Computed properties of Hf3Nb2C2N3 (Imm2)

This crystal was modelled from Ti3Nb2C2N3 (Imm2; itself made from TiN by substitution) by replacing Ti by Hf.

Method
r2SCAN: meta-GGA DFT (VASP), gave the structure
PET-OMat-S: machine-learned potential, relaxed for itself

Computing times, on virtual CPUs of a shared server
Method | k-points | One run
r2SCAN (VASP) | 11×11×11 | not given
r2SCAN (GPAW) | 11×11×11 | 76 min on 8 CPUs
r2SCAN+rVV10 (VASP) | 11×11×11 | not given
PET-OMat-S | n/a | under 1 s on 1 CPU
One run is the wall time to compute the 10-atom cell from scratch, at fixed geometry with those k-points, plus any analysis of its bands, orbitals and charges, which differs between methods.

The density of states is a broadened average over interpolated bands, and can be 20% or more from the value at the Fermi level itself. The formation energy's elemental references include diamond-cubic C.

Structure
The crystal is orthorhombic (Imm2). Its primitive cell in POSCAR format:
Hf3Nb2C2N3
1.0
-3.1939 0 0
0 -4.4998 0
1.5969 2.2499 8.0022
C N Hf Nb
2 3 3 2
Direct
0.9988 0.4988 0.9976
0.5999 0.0999 0.1998
0.2001 0.7001 0.4003
0.8005 0.3005 0.6009
0.3986 0.8986 0.7971
0.5992 0.5992 0.1984
0.2 0.2 0.4
0.4 0.4 0.8
0.0021 0.0021 0.0042
0.8009 0.8009 0.6018

Properties
Property | r2SCAN | PET-OMat-S
Formation energy (eV/atom) | −1.415 | −1.229
Volume per atom (Å³) | 11.50 | 11.69
Bulk modulus (GPa) | n/a | 259
Density of states within 0.4 eV of E_F (states/eV per atom) | 0.36 | n/a

It has no band gap in r2SCAN, and the states at the Fermi level are mainly Nb d and Hf d.

Stability
At 0 K, PET-OMat-S finds it unstable, with imaginary vibration in a supercell of 80 atoms (down to 137i cm⁻¹).